Relaxed structures: Ag2ZnSiSe2Te2

A uniaxial stress strained Ag2ZnSiSe2Te2 along [100]. Positive strain is tensile. Indices refer to the conventional cell of the ordered crystal (C2). The atoms and the rest of the lattice relaxed, so that the only stress is the imposed one.

Ag2ZnSiSe2Te2 (C2), relaxed in r2SCAN (VASP):
{"group": "C2", "cell": {"a": 13.932, "b": 5.828, "c": 5.787, "beta": 113.85}, "sites": [["Ag", "4c", 0.2494, 0.0001, 0.2855], ["Se", "4c", 0.1057, 0.2462, 0.3658], ["Si", "2b", 0, 0.029, 0.5], ["Te", "4c", 0.1199, 0.7712, 0.8536], ["Zn", "2a", 0, 0.4992, 0]]}

Ag2ZnSiSe2Te2 (C2), -2% uniaxial strain along [100], relaxed in r2SCAN (VASP):
{"group": "C2", "cell": {"a": 13.654, "b": 5.886, "c": 5.808, "beta": 113.55}, "sites": [["Ag", "4c", 0.2495, 0.9936, 0.2845], ["Se", "4c", 0.1064, 0.2479, 0.3634], ["Si", "2b", 0, 0.0315, 0.5], ["Te", "4c", 0.1204, 0.7739, 0.8506], ["Zn", "2a", 0, 0.5012, 0]]}

Ag2ZnSiSe2Te2 (C2), -2% uniaxial strain along [100], relaxed in PBEsol (GPAW):
{"group": "C2", "cell": {"a": 13.381, "b": 5.868, "c": 5.804, "beta": 114.2}, "sites": [["Ag", "4c", 0.2495, 0.9932, 0.281], ["Se", "4c", 0.1095, 0.2496, 0.3639], ["Si", "2b", 0, 0.0322, 0.5], ["Te", "4c", 0.122, 0.7719, 0.8533], ["Zn", "2a", 0, 0.5018, 0]]}

Ag2ZnSiSe2Te2 (C2), -1% uniaxial strain along [100], relaxed in r2SCAN (VASP):
{"group": "C2", "cell": {"a": 13.793, "b": 5.857, "c": 5.797, "beta": 113.69}, "sites": [["Ag", "4c", 0.2494, 0.997, 0.2849], ["Se", "4c", 0.106, 0.2472, 0.3649], ["Si", "2b", 0, 0.0302, 0.5], ["Te", "4c", 0.1201, 0.7725, 0.8521], ["Zn", "2a", 0, 0.4999, 0]]}

Ag2ZnSiSe2Te2 (C2), -1% uniaxial strain along [100], relaxed in PBEsol (GPAW):
{"group": "C2", "cell": {"a": 13.517, "b": 5.838, "c": 5.79, "beta": 114.26}, "sites": [["Ag", "4c", 0.2496, 0.9966, 0.2815], ["Se", "4c", 0.1092, 0.2488, 0.3653], ["Si", "2b", 0, 0.0308, 0.5], ["Te", "4c", 0.1217, 0.7709, 0.855], ["Zn", "2a", 0, 0.5001, 0]]}

Ag2ZnSiSe2Te2 (C2), +1% uniaxial strain along [100], relaxed in r2SCAN (VASP):
{"group": "C2", "cell": {"a": 14.072, "b": 5.8, "c": 5.779, "beta": 114.03}, "sites": [["Ag", "4c", 0.2494, 0.004, 0.2852], ["Se", "4c", 0.1055, 0.2454, 0.3676], ["Si", "2b", 0, 0.0278, 0.5], ["Te", "4c", 0.1195, 0.7698, 0.8552], ["Zn", "2a", 0, 0.4972, 0]]}

Ag2ZnSiSe2Te2 (C2), +1% uniaxial strain along [100], relaxed in PBEsol (GPAW):
{"group": "C2", "cell": {"a": 13.79, "b": 5.776, "c": 5.766, "beta": 114.45}, "sites": [["Ag", "4c", 0.2493, 0.0025, 0.2818], ["Se", "4c", 0.1087, 0.2477, 0.3679], ["Si", "2b", 0, 0.0287, 0.5], ["Te", "4c", 0.1211, 0.7684, 0.8575], ["Zn", "2a", 0, 0.4975, 0]]}

Ag2ZnSiSe2Te2 (C2), +2% uniaxial strain along [100], relaxed in r2SCAN (VASP):
{"group": "C2", "cell": {"a": 14.164, "b": 5.773, "c": 5.77, "beta": 113.78}, "sites": [["Ag", "4c", 0.2493, 0.9918, 0.2138], ["Se", "4c", 0.1053, 0.7554, 0.841], ["Si", "2b", 0, 0.9735, 0.5], ["Te", "4c", 0.119, 0.2316, 0.3812], ["Zn", "2a", 0, 0.5055, 0]]}

Ag2ZnSiSe2Te2 (C2), +2% uniaxial strain along [100], relaxed in PBEsol (GPAW):
{"group": "C2", "cell": {"a": 13.9, "b": 5.745, "c": 5.755, "beta": 114.31}, "sites": [["Ag", "4c", 0.2492, 0.9949, 0.2165], ["Se", "4c", 0.1084, 0.753, 0.8481], ["Si", "2b", 0, 0.9719, 0.5], ["Te", "4c", 0.1209, 0.2327, 0.3833], ["Zn", "2a", 0, 0.5034, 0]]}

Ag2ZnSiSe2Te2 (C2), +2% uniaxial strain along [100], other dimensions held, relaxed in r2SCAN (VASP):
{"group": "C2", "cell": {"a": 14.18, "b": 5.828, "c": 5.807, "beta": 114.01}, "sites": [["Ag", "4c", 0.2492, 0.9918, 0.2165], ["Se", "4c", 0.1055, 0.7557, 0.8405], ["Si", "2b", 0, 0.973, 0.5], ["Te", "4c", 0.1186, 0.231, 0.3812], ["Zn", "2a", 0, 0.5067, 0]]}

Ag2ZnSiSe2Te2 (C2), +2% uniaxial strain along [100], other dimensions held, relaxed in PBEsol (GPAW):
{"group": "C2", "cell": {"a": 13.894, "b": 5.807, "c": 5.797, "beta": 114.48}, "sites": [["Ag", "4c", 0.2494, 0.9943, 0.2191], ["Se", "4c", 0.1088, 0.7537, 0.8474], ["Si", "2b", 0, 0.9716, 0.5], ["Te", "4c", 0.1206, 0.2322, 0.3829], ["Zn", "2a", 0, 0.5047, 0]]}
